Trigonal PbRuPAs from first principles

The starting structure is that of InP (P6_3mc), with In replaced by equal parts of Pb and Ru and half of the P replaced by As in one ordered arrangement.

Method
Structure relaxed by PBEsol in the program GPAW.

Computing times, on virtual CPUs of a shared server
Method | k-points | One run
PBEsol (GPAW) | 12×12×5 | 84 s on 2 CPUs
revTPSS (VASP) | 12×12×5 | not given
One run is the wall time to compute the 4-atom cell from scratch, at fixed geometry with those k-points, plus any analysis of its bands, orbitals and charges, which differs between methods.

A machine-learned potential finds that this structure, once disturbed, distorts and gains at least 199 meV per atom. The density of states is a broadened average over interpolated bands, and can be 20% or more from the value at the Fermi level itself. The formation energy's elemental references include orthorhombic P. The Fermi velocity is from interpolated bands, which at times puts it 10 to 20% too low.

Structure
The crystal is trigonal (P3m1). Its primitive cell in fractional coordinates:
a, b, c = 3.588, 3.588, 8.237 Å; α, β, γ = 90°, 90°, 120°
P 0 0 0.9137
As 0.6667 0.3333 0.2938
Ru 0.6667 0.3333 0.0057
Pb 0 0 0.5368

Properties
Method | Formation energy (eV/atom) | Volume per atom (Å³) | Density of states at E_F (states/eV per atom) | Mean Fermi velocity (10⁵ m/s)
PBEsol | 0.114 | 22.96 | 0.55 | 5.2

It has no band gap in PBEsol, and the states at the Fermi level are mainly Ru d and As p. Local-orbital PBE in the program CP2K disagrees on the volume per atom, giving 24.77 Å³. The machine-learned potential MACE-MPA-0 has no result, as it relaxes the crystal to another structure.

Stability
In PBEsol it is unstable against its elements.